Relaxed structures: Sb2STe2

In Sb2STe2, one Te atom in 14 (6-fold site) was replaced by As, Br or Bi. All runs used one cell of 35 atoms, in which the atoms and the lattice relaxed.

Sb2STe2 (R3m), relaxed in PBE+D3(BJ) (VASP):
{"group": "R3m", "cell": {"a": 4.142, "c": 29.014}, "sites": [["S", "3a", 0, 0, 0.7844], ["Sb", "3a", 0, 0, 0.4063], ["Sb", "3a", 0, 0, 0.5993], ["Te", "3a", 0, 0, 0.0048], ["Te", "3a", 0, 0, 0.2053]]}

As substituting for Te (6-fold site) in Sb2STe2 (R3m), 1 in 14, relaxed in PBE+D3(BJ) (VASP):
{"group": "R3", "cell": {"a": 10.911, "c": 28.832}, "sites": [["As", "3a", 0, 0, 0.0075], ["S", "3a", 0, 0, 0.786], ["S", "9b", 0.055, 0.2351, 0.4532], ["S", "9b", 0.1444, 0.7117, 0.7837], ["Sb", "3a", 0, 0, 0.4095], ["Sb", "3a", 0, 0, 0.5979], ["Sb", "9b", 0.0427, 0.2214, 0.0675], ["Sb", "9b", 0.0496, 0.2401, 0.2653], ["Sb", "9b", 0.1417, 0.7192, 0.4078], ["Sb", "9b", 0.1461, 0.7123, 0.6017], ["Te", "3a", 0, 0, 0.2047], ["Te", "9b", 0.0463, 0.2363, 0.6707], ["Te", "9b", 0.0469, 0.2372, 0.8717], ["Te", "9b", 0.1368, 0.71, 0.2055], ["Te", "9b", 0.1421, 0.7142, 0.0042]]}

Br substituting for Te (6-fold site) in Sb2STe2 (R3m), 1 in 14, relaxed in PBE+D3(BJ) (VASP):
{"group": "R3", "cell": {"a": 11.002, "c": 28.858}, "sites": [["Br", "3a", 0, 0, 0.0048], ["S", "3a", 0, 0, 0.7845], ["S", "9b", 0.0338, 0.233, 0.4514], ["S", "9b", 0.1379, 0.7151, 0.7859], ["Sb", "3a", 0, 0, 0.4043], ["Sb", "3a", 0, 0, 0.6031], ["Sb", "9b", 0.0462, 0.2374, 0.2645], ["Sb", "9b", 0.0564, 0.2459, 0.0754], ["Sb", "9b", 0.1413, 0.7084, 0.4059], ["Sb", "9b", 0.1429, 0.7154, 0.5969], ["Te", "3a", 0, 0, 0.2042], ["Te", "9b", 0.0471, 0.2387, 0.8703], ["Te", "9b", 0.0492, 0.2409, 0.672], ["Te", "9b", 0.1419, 0.7135, 0.0045], ["Te", "9b", 0.142, 0.7098, 0.2062]]}

Bi substituting for Te (6-fold site) in Sb2STe2 (R3m), 1 in 14, relaxed in PBE+D3(BJ) (VASP):
{"group": "R3", "cell": {"a": 10.969, "c": 28.836}, "sites": [["Bi", "3a", 0, 0, 0.004], ["S", "3a", 0, 0, 0.7858], ["S", "9b", 0.0621, 0.2347, 0.4539], ["S", "9b", 0.1457, 0.7116, 0.7851], ["Sb", "3a", 0, 0, 0.4078], ["Sb", "3a", 0, 0, 0.5993], ["Sb", "9b", 0.0468, 0.2312, 0.0725], ["Sb", "9b", 0.0479, 0.2385, 0.2662], ["Sb", "9b", 0.1409, 0.715, 0.5975], ["Sb", "9b", 0.1424, 0.7167, 0.4068], ["Te", "3a", 0, 0, 0.2056], ["Te", "9b", 0.0459, 0.2377, 0.6713], ["Te", "9b", 0.0483, 0.2397, 0.8708], ["Te", "9b", 0.1401, 0.7145, 0.0046], ["Te", "9b", 0.1485, 0.7207, 0.204]]}
